Relaxed structures: Li2O

A uniaxial stress strained Li2O along [001]. Positive strain is tensile. The atoms and the rest of the lattice relaxed, so that the only stress is the imposed one.

Li2O (Fm-3m), relaxed in BEEF-vdW (VASP):
{"group": "Fm-3m", "cell": {"a": 4.627}, "sites": [["Li", "8c", 0.25, 0.25, 0.25], ["O", "4a", 0, 0, 0]]}

Li2O (Fm-3m), relaxed in BLYP (VASP):
{"group": "Fm-3m", "cell": {"a": 4.649}, "sites": [["Li", "8c", 0.25, 0.25, 0.25], ["O", "4a", 0, 0, 0]]}

Li2O (Fm-3m), +1.5% uniaxial strain along [001], relaxed in r2SCAN (our DFT code):
{"group": "I4/mmm", "cell": {"a": 3.23, "c": 4.641}, "sites": [["Li", "4d", 0, 0.5, 0.25], ["O", "2a", 0, 0, 0]]}

Li2O (Fm-3m), +1.5% uniaxial strain along [001], relaxed in PBEsol (our DFT code):
{"group": "I4/mmm", "cell": {"a": 3.235, "c": 4.649}, "sites": [["Li", "4d", 0, 0.5, 0.25], ["O", "2a", 0, 0, 0]]}

Li2O (Fm-3m), +1.5% uniaxial strain along [001], relaxed in BEEF-vdW (VASP):
{"group": "I4/mmm", "cell": {"a": 3.268, "c": 4.697}, "sites": [["Li", "4d", 0, 0.5, 0.25], ["O", "2a", 0, 0, 0]]}

Li2O (Fm-3m), +1.5% uniaxial strain along [001], relaxed in BLYP (VASP):
{"group": "I4/mmm", "cell": {"a": 3.284, "c": 4.719}, "sites": [["Li", "4d", 0, 0.5, 0.25], ["O", "2a", 0, 0, 0]]}

Li2O (Fm-3m), +1.5% uniaxial strain along [001], relaxed in r2SCAN+D4 (our DFT code):
{"group": "I4/mmm", "cell": {"a": 3.221, "c": 4.629}, "sites": [["Li", "4d", 0, 0.5, 0.25], ["O", "2a", 0, 0, 0]]}

Li2O (Fm-3m), +1.5% uniaxial strain along [001], relaxed in HSE06 (our DFT code):
{"group": "I4/mmm", "cell": {"a": 3.225, "c": 4.635}, "sites": [["Li", "4d", 0, 0.5, 0.25], ["O", "2a", 0, 0, 0]]}

Li2O (Fm-3m), +1.5% uniaxial strain along [001], relaxed in PBEsol+D3(BJ) (SIESTA):
{"group": "I4/mmm", "cell": {"a": 3.213, "c": 4.618}, "sites": [["Li", "4d", 0, 0.5, 0.25], ["O", "2a", 0, 0, 0]]}

Li2O (Fm-3m), +3% uniaxial strain along [001], relaxed in r2SCAN (our DFT code):
{"group": "I4/mmm", "cell": {"a": 3.226, "c": 4.71}, "sites": [["Li", "4d", 0, 0.5, 0.25], ["O", "2a", 0, 0, 0]]}

Li2O (Fm-3m), +3% uniaxial strain along [001], relaxed in PBEsol (our DFT code):
{"group": "I4/mmm", "cell": {"a": 3.232, "c": 4.717}, "sites": [["Li", "4d", 0, 0.5, 0.25], ["O", "2a", 0, 0, 0]]}

Li2O (Fm-3m), +3% uniaxial strain along [001], relaxed in BEEF-vdW (VASP):
{"group": "I4/mmm", "cell": {"a": 3.262, "c": 4.766}, "sites": [["Li", "4d", 0, 0.5, 0.25], ["O", "2a", 0, 0, 0]]}

Li2O (Fm-3m), +3% uniaxial strain along [001], relaxed in BLYP (VASP):
{"group": "I4/mmm", "cell": {"a": 3.281, "c": 4.789}, "sites": [["Li", "4d", 0, 0.5, 0.25], ["O", "2a", 0, 0, 0]]}

Li2O (Fm-3m), +3% uniaxial strain along [001], relaxed in r2SCAN+D4 (our DFT code):
{"group": "I4/mmm", "cell": {"a": 3.218, "c": 4.697}, "sites": [["Li", "4d", 0, 0.5, 0.25], ["O", "2a", 0, 0, 0]]}

Li2O (Fm-3m), +3% uniaxial strain along [001], relaxed in HSE06 (our DFT code):
{"group": "I4/mmm", "cell": {"a": 3.222, "c": 4.704}, "sites": [["Li", "4d", 0, 0.5, 0.25], ["O", "2a", 0, 0, 0]]}

Li2O (Fm-3m), +3% uniaxial strain along [001], relaxed in PBEsol+D3(BJ) (SIESTA):
{"group": "I4/mmm", "cell": {"a": 3.209, "c": 4.686}, "sites": [["Li", "4d", 0, 0.5, 0.25], ["O", "2a", 0, 0, 0]]}

Li2O (Fm-3m), +4.5% uniaxial strain along [001], relaxed in r2SCAN (our DFT code):
{"group": "I4/mmm", "cell": {"a": 3.224, "c": 4.779}, "sites": [["Li", "4d", 0, 0.5, 0.25], ["O", "2a", 0, 0, 0]]}

Li2O (Fm-3m), +4.5% uniaxial strain along [001], relaxed in PBEsol (our DFT code):
{"group": "I4/mmm", "cell": {"a": 3.229, "c": 4.786}, "sites": [["Li", "4d", 0, 0.5, 0.25], ["O", "2a", 0, 0, 0]]}

Li2O (Fm-3m), +4.5% uniaxial strain along [001], relaxed in BEEF-vdW (VASP):
{"group": "I4/mmm", "cell": {"a": 3.257, "c": 4.835}, "sites": [["Li", "4d", 0, 0.5, 0.25], ["O", "2a", 0, 0, 0]]}

Li2O (Fm-3m), +4.5% uniaxial strain along [001], relaxed in BLYP (VASP):
{"group": "I4/mmm", "cell": {"a": 3.279, "c": 4.859}, "sites": [["Li", "4d", 0, 0.5, 0.25], ["O", "2a", 0, 0, 0]]}

Li2O (Fm-3m), +4.5% uniaxial strain along [001], relaxed in r2SCAN+D4 (our DFT code):
{"group": "I4/mmm", "cell": {"a": 3.215, "c": 4.766}, "sites": [["Li", "4d", 0, 0.5, 0.25], ["O", "2a", 0, 0, 0]]}

Li2O (Fm-3m), +4.5% uniaxial strain along [001], relaxed in HSE06 (our DFT code):
{"group": "I4/mmm", "cell": {"a": 3.219, "c": 4.772}, "sites": [["Li", "4d", 0, 0.5, 0.25], ["O", "2a", 0, 0, 0]]}

Li2O (Fm-3m), +4.5% uniaxial strain along [001], relaxed in PBEsol+D3(BJ) (SIESTA):
{"group": "I4/mmm", "cell": {"a": 3.206, "c": 4.754}, "sites": [["Li", "4d", 0, 0.5, 0.25], ["O", "2a", 0, 0, 0]]}

Li2O (Fm-3m), +4.5% uniaxial strain along [001], other dimensions held, relaxed in r2SCAN (our DFT code):
{"group": "I4/mmm", "cell": {"a": 3.233, "c": 4.779}, "sites": [["Li", "4d", 0, 0.5, 0.25], ["O", "2a", 0, 0, 0]]}

Li2O (Fm-3m), +4.5% uniaxial strain along [001], other dimensions held, relaxed in PBEsol (our DFT code):
{"group": "I4/mmm", "cell": {"a": 3.238, "c": 4.786}, "sites": [["Li", "4d", 0, 0.5, 0.25], ["O", "2a", 0, 0, 0]]}

Li2O (Fm-3m), +4.5% uniaxial strain along [001], other dimensions held, relaxed in BEEF-vdW (VASP):
{"group": "I4/mmm", "cell": {"a": 3.272, "c": 4.835}, "sites": [["Li", "4d", 0, 0.5, 0.25], ["O", "2a", 0, 0, 0]]}

Li2O (Fm-3m), +4.5% uniaxial strain along [001], other dimensions held, relaxed in BLYP (VASP):
{"group": "I4/mmm", "cell": {"a": 3.288, "c": 4.859}, "sites": [["Li", "4d", 0, 0.5, 0.25], ["O", "2a", 0, 0, 0]]}

Li2O (Fm-3m), +4.5% uniaxial strain along [001], other dimensions held, relaxed in r2SCAN+D4 (our DFT code):
{"group": "I4/mmm", "cell": {"a": 3.225, "c": 4.766}, "sites": [["Li", "4d", 0, 0.5, 0.25], ["O", "2a", 0, 0, 0]]}

Li2O (Fm-3m), +4.5% uniaxial strain along [001], other dimensions held, relaxed in HSE06 (our DFT code):
{"group": "I4/mmm", "cell": {"a": 3.229, "c": 4.772}, "sites": [["Li", "4d", 0, 0.5, 0.25], ["O", "2a", 0, 0, 0]]}

Li2O (Fm-3m), +4.5% uniaxial strain along [001], other dimensions held, relaxed in PBEsol+D3(BJ) (SIESTA):
{"group": "I4/mmm", "cell": {"a": 3.217, "c": 4.754}, "sites": [["Li", "4d", 0, 0.5, 0.25], ["O", "2a", 0, 0, 0]]}
